Relaxed structures: HfPd14Al

One point defect at a time was put into HfPd14Al: Pd vacancy (site 2 of 5); Pd vacancy (site 3 of 5). The perfect cell has 32 atoms. Its lattice was held, and the atoms relaxed.

HfPd14Al (P4/mmm), relaxed in r2SCAN:
{"group": "P4/mmm", "cell": {"a": 5.557, "c": 7.814}, "sites": [["Al", "1c", 0.5, 0.5, 0], ["Hf", "1a", 0, 0, 0], ["Pd", "1b", 0, 0, 0.5], ["Pd", "1d", 0.5, 0.5, 0.5], ["Pd", "2e", 0, 0.5, 0.5], ["Pd", "2f", 0, 0.5, 0], ["Pd", "8r", 0.2518, 0.2518, 0.2453]]}

HfPd14Al (P4/mmm), relaxed in PBEsol:
{"group": "P4/mmm", "cell": {"a": 5.509, "c": 7.774}, "sites": [["Al", "1c", 0.5, 0.5, 0], ["Hf", "1a", 0, 0, 0], ["Pd", "1b", 0, 0, 0.5], ["Pd", "1d", 0.5, 0.5, 0.5], ["Pd", "2e", 0, 0.5, 0.5], ["Pd", "2f", 0, 0.5, 0], ["Pd", "8r", 0.2517, 0.2517, 0.2468]]}

HfPd14Al (P4/mmm), relaxed in r2SCAN+SOC:
{"group": "P4/mmm", "cell": {"a": 5.557, "c": 7.811}, "sites": [["Al", "1c", 0.5, 0.5, 0], ["Hf", "1a", 0, 0, 0], ["Pd", "1b", 0, 0, 0.5], ["Pd", "1d", 0.5, 0.5, 0.5], ["Pd", "2e", 0, 0.5, 0.5], ["Pd", "2f", 0, 0.5, 0], ["Pd", "8r", 0.2517, 0.2517, 0.2453]]}

A neutral Pd vacancy (site 2 of 5) in HfPd14Al (P4/mmm), 32-atom cell, relaxed in r2SCAN:
{"group": "I4/mmm", "cell": {"a": 7.858, "c": 15.629}, "sites": [["Al", "4e", 0, 0, 0.251], ["Hf", "4d", 0, 0.5, 0.25], ["Pd", "2a", 0, 0, 0], ["Pd", "4c", 0, 0.5, 0], ["Pd", "8f", 0.25, 0.25, 0.25], ["Pd", "8h", 0.2498, 0.2498, 0.5], ["Pd", "16n", 0, 0.2464, 0.3747], ["Pd", "16n", 0, 0.2487, 0.1273]]}

A neutral Pd vacancy (site 2 of 5) in HfPd14Al (P4/mmm), 32-atom cell, relaxed in PBEsol:
{"group": "I4/mmm", "cell": {"a": 7.791, "c": 15.548}, "sites": [["Al", "4e", 0, 0, 0.2508], ["Hf", "4d", 0, 0.5, 0.25], ["Pd", "2a", 0, 0, 0], ["Pd", "4c", 0, 0.5, 0], ["Pd", "8f", 0.25, 0.25, 0.25], ["Pd", "8h", 0.2496, 0.2496, 0.5], ["Pd", "16n", 0, 0.2465, 0.3754], ["Pd", "16n", 0, 0.2488, 0.1265]]}

A neutral Pd vacancy (site 2 of 5) in HfPd14Al (P4/mmm), 32-atom cell, relaxed in r2SCAN+SOC:
{"group": "I4/mmm", "cell": {"a": 7.858, "c": 15.622}, "sites": [["Al", "4e", 0, 0, 0.2509], ["Hf", "4d", 0, 0.5, 0.25], ["Pd", "2a", 0, 0, 0], ["Pd", "4c", 0, 0.5, 0], ["Pd", "8f", 0.25, 0.25, 0.25], ["Pd", "8h", 0.25, 0.25, 0], ["Pd", "16n", 0, 0.2465, 0.3748], ["Pd", "16n", 0, 0.2487, 0.1274]]}

A neutral Pd vacancy (site 3 of 5) in HfPd14Al (P4/mmm), 32-atom cell, relaxed in r2SCAN:
{"group": "Fmmm", "cell": {"a": 11.114, "b": 11.114, "c": 15.629}, "sites": [["Al", "8c", 0, 0.25, 0.25], ["Hf", "8d", 0.25, 0, 0.25], ["Pd", "4b", 0, 0, 0.5], ["Pd", "8e", 0.25, 0.25, 0], ["Pd", "8f", 0.25, 0.25, 0.25], ["Pd", "8g", 0.2471, 0, 0], ["Pd", "8h", 0, 0.2483, 0], ["Pd", "8i", 0, 0, 0.2491], ["Pd", "32p", 0.1233, 0.1249, 0.1258], ["Pd", "32p", 0.1243, 0.1258, 0.3728]]}

A neutral Pd vacancy (site 3 of 5) in HfPd14Al (P4/mmm), 32-atom cell, relaxed in PBEsol:
{"group": "Fmmm", "cell": {"a": 11.019, "b": 11.019, "c": 15.548}, "sites": [["Al", "8c", 0, 0.25, 0.25], ["Hf", "8d", 0.25, 0, 0.25], ["Pd", "4b", 0, 0, 0.5], ["Pd", "8e", 0.25, 0.25, 0], ["Pd", "8f", 0.25, 0.25, 0.25], ["Pd", "8g", 0.247, 0, 0], ["Pd", "8h", 0, 0.2481, 0], ["Pd", "8i", 0, 0, 0.2491], ["Pd", "32p", 0.1232, 0.1248, 0.1251], ["Pd", "32p", 0.1244, 0.1258, 0.3737]]}

A neutral Pd vacancy (site 3 of 5) in HfPd14Al (P4/mmm), 32-atom cell, relaxed in r2SCAN+SOC:
{"group": "Fmmm", "cell": {"a": 11.113, "b": 11.113, "c": 15.622}, "sites": [["Al", "8c", 0, 0.25, 0.25], ["Hf", "8d", 0.25, 0, 0.25], ["Pd", "4b", 0, 0, 0.5], ["Pd", "8e", 0.25, 0.25, 0], ["Pd", "8f", 0.25, 0.25, 0.25], ["Pd", "8g", 0.2476, 0, 0], ["Pd", "8h", 0, 0.2487, 0], ["Pd", "8i", 0, 0, 0.2492], ["Pd", "32p", 0.1232, 0.1248, 0.1259], ["Pd", "32p", 0.1244, 0.1259, 0.3728]]}
